Relaxed structures: WSi2

In strained WSi2, one W atom in 9 was replaced by V, Nb or Mo. All runs used one cell of 27 atoms, in which the atoms and the lattice normal to the strained plane relaxed.

V substituting for W in WSi2 (I4/mmm), under -2.4% of biaxial strain in the (001) plane, 1 in 9, relaxed in PBE (Quantum ESPRESSO):
{"group": "I4/mmm", "cell": {"a": 9.455, "c": 7.925}, "sites": [["Si", "4e", 0, 0, 0.3304], ["Si", "16m", 0.1645, 0.1645, 0.1645], ["Si", "16n", 0, 0.3329, 0.3333], ["V", "2a", 0, 0, 0], ["W", "8h", 0.1667, 0.1667, 0.5], ["W", "8i", 0, 0.3338, 0]]}

Nb substituting for W in WSi2 (I4/mmm), under -2.4% of biaxial strain in the (001) plane, 1 in 9, relaxed in PBE (Quantum ESPRESSO):
{"group": "I4/mmm", "cell": {"a": 9.455, "c": 7.982}, "sites": [["Nb", "2a", 0, 0, 0], ["Si", "4e", 0, 0, 0.3337], ["Si", "16m", 0.1672, 0.1672, 0.1669], ["Si", "16n", 0, 0.3332, 0.3337], ["W", "8h", 0.167, 0.167, 0.5], ["W", "8i", 0, 0.3343, 0]]}

Mo substituting for W in WSi2 (I4/mmm), under -2.4% of biaxial strain in the (001) plane, 1 in 9, relaxed in PBE (Quantum ESPRESSO):
{"group": "I4/mmm", "cell": {"a": 9.455, "c": 7.936}, "sites": [["Mo", "2a", 0, 0, 0], ["Si", "4e", 0, 0, 0.3339], ["Si", "16m", 0.1664, 0.1664, 0.1659], ["Si", "16n", 0, 0.3332, 0.3339], ["W", "8h", 0.1666, 0.1666, 0.5], ["W", "8i", 0, 0.3332, 0]]}
